Computed properties of SrHgCl3 (R3c)

This crystal was derived from CaHgH3 (R3c; itself made from LiMgH3 by substitution) by replacing H by F, then replacing Ca by Pb, then replacing Pb by Sr, then replacing F by Cl.

How was it computed?
We optimised the atoms and lattice with plane-wave PBEsol, keeping the symmetry. For comparison we relaxed it with the machine-learned potential PET-MAD-S 1.6 and r2SCAN.

Computing times, on virtual CPUs of a shared Intel Xeon (Granite Rapids) server
Method | k-points | One run
PBEsol | 5×5×5 | 24 s on 1 CPU
r2SCAN | 5×5×5 | 2.4 min on 2 CPUs
HSE06 | 3×3×3 | 2.3 min on 2 CPUs
PET-MAD-S 1.6 | n/a | under 1 s on 1 CPU
One run is the wall time to compute the 10-atom cell from scratch, at fixed geometry with those k-points, plus any analysis of its bands, orbitals and charges, which differs between methods.

A machine-learned potential finds that this structure, once disturbed, distorts and gains at least 51 meV per atom. The density of states is a broadened average over interpolated bands, and can be 20% or more from the value at the Fermi level itself.

What does the calculation predict?
Method | Formation energy (eV/atom) | Volume per atom (Å³) | Density of states at E_F (states/eV per atom) | Highest phonon at Γ (cm⁻¹)
PBEsol | −1.559 | 30.19 | 0.36 | 201
PET-MAD-S 1.6 | −1.778 | 31.54 | n/a | 223
r2SCAN | −1.750 | 31.41 | 0.40 | n/a

It has no band gap in PBEsol, and the states at the Fermi level are mainly Hg s and Cl p.

What is known of its stability?
At 0 K, PBEsol finds it unstable, with imaginary vibration at the zone centre (down to 180i cm⁻¹).

Where are the atoms?
The crystal is trigonal (R3c). Its primitive cell in fractional coordinates:
a, b, c = 7.939, 7.939, 7.939 Å; α, β, γ = 53.72°, 53.72°, 53.72°
Cl 0.6045 0.2918 0.9131
Cl 0.9131 0.6045 0.2918
Cl 0.2918 0.9131 0.6045
Cl 0.4131 0.7918 0.1045
Cl 0.7918 0.1045 0.4131
Cl 0.1045 0.4131 0.7918
Sr 0.0106 0.0106 0.0106
Sr 0.5106 0.5106 0.5106
Hg 0.7002 0.7002 0.7002
Hg 0.2002 0.2002 0.2002